Relaxed structures: NaMgSb

In NaMgSb, every Mg atom was replaced by Cd, Hg or Pb. Each began in the structure of NaMgSb, and the atoms and the lattice relaxed within its symmetry.

NaMgSb (P4/nmm), relaxed in LDA (CP2K):
{"group": "P4/nmm", "origin": 2, "cell": {"a": 4.57, "c": 7.54}, "sites": [["Mg", "2a", 0.25, 0.75, 0], ["Na", "2c", 0.25, 0.25, 0.6409], ["Sb", "2c", 0.25, 0.25, 0.2309]]}

NaCdSb (P4/nmm), relaxed in r2SCAN (VASP):
{"group": "P4/nmm", "origin": 2, "cell": {"a": 4.637, "c": 7.674}, "sites": [["Cd", "2a", 0.25, 0.75, 0], ["Na", "2c", 0.25, 0.25, 0.6553], ["Sb", "2c", 0.25, 0.25, 0.2393]]}

NaCdSb (P4/nmm), relaxed in LDA (CP2K):
{"group": "P4/nmm", "origin": 2, "cell": {"a": 4.549, "c": 7.366}, "sites": [["Cd", "2a", 0.25, 0.75, 0], ["Na", "2c", 0.25, 0.25, 0.6691], ["Sb", "2c", 0.25, 0.25, 0.2478]]}

NaHgSb (P4/nmm), relaxed in PBEsol (VASP):
{"group": "P4/nmm", "origin": 2, "cell": {"a": 4.708, "c": 7.354}, "sites": [["Hg", "2a", 0.25, 0.75, 0], ["Na", "2c", 0.25, 0.25, 0.6771], ["Sb", "2c", 0.25, 0.25, 0.244]]}

NaHgSb (P4/nmm), relaxed in LDA (CP2K):
{"group": "P4/nmm", "origin": 2, "cell": {"a": 4.677, "c": 7.032}, "sites": [["Hg", "2a", 0.25, 0.75, 0], ["Na", "2c", 0.25, 0.25, 0.6938], ["Sb", "2c", 0.25, 0.25, 0.2547]]}

NaPbSb (P4/nmm), relaxed in PBEsol (VASP):
{"group": "P4/nmm", "origin": 2, "cell": {"a": 5.036, "c": 7.813}, "sites": [["Na", "2c", 0.25, 0.25, 0.6526], ["Pb", "2a", 0.25, 0.75, 0], ["Sb", "2c", 0.25, 0.25, 0.2496]]}

NaPbSb (P4/nmm), relaxed in LDA (CP2K):
{"group": "P4/nmm", "origin": 2, "cell": {"a": 5.056, "c": 7.455}, "sites": [["Na", "2c", 0.25, 0.25, 0.6577], ["Pb", "2a", 0.25, 0.75, 0], ["Sb", "2c", 0.25, 0.25, 0.2448]]}

NaCdSb (P4/nmm), held on the lattice of NaMgSb, relaxed in r2SCAN (VASP):
{"group": "P4/nmm", "origin": 2, "cell": {"a": 4.64, "c": 7.63}, "sites": [["Cd", "2a", 0.25, 0.75, 0], ["Na", "2c", 0.25, 0.25, 0.6554], ["Sb", "2c", 0.25, 0.25, 0.2399]]}

NaCdSb (P4/nmm), held on the lattice of NaMgSb, relaxed in PBEsol (VASP):
{"group": "P4/nmm", "origin": 2, "cell": {"a": 4.613, "c": 7.626}, "sites": [["Cd", "2a", 0.25, 0.75, 0], ["Na", "2c", 0.25, 0.25, 0.6571], ["Sb", "2c", 0.25, 0.25, 0.239]]}

NaCdSb (P4/nmm), held on the lattice of NaMgSb, relaxed in LDA (CP2K):
{"group": "P4/nmm", "origin": 2, "cell": {"a": 4.573, "c": 7.528}, "sites": [["Cd", "2a", 0.25, 0.75, 0], ["Na", "2c", 0.25, 0.25, 0.6675], ["Sb", "2c", 0.25, 0.25, 0.2432]]}
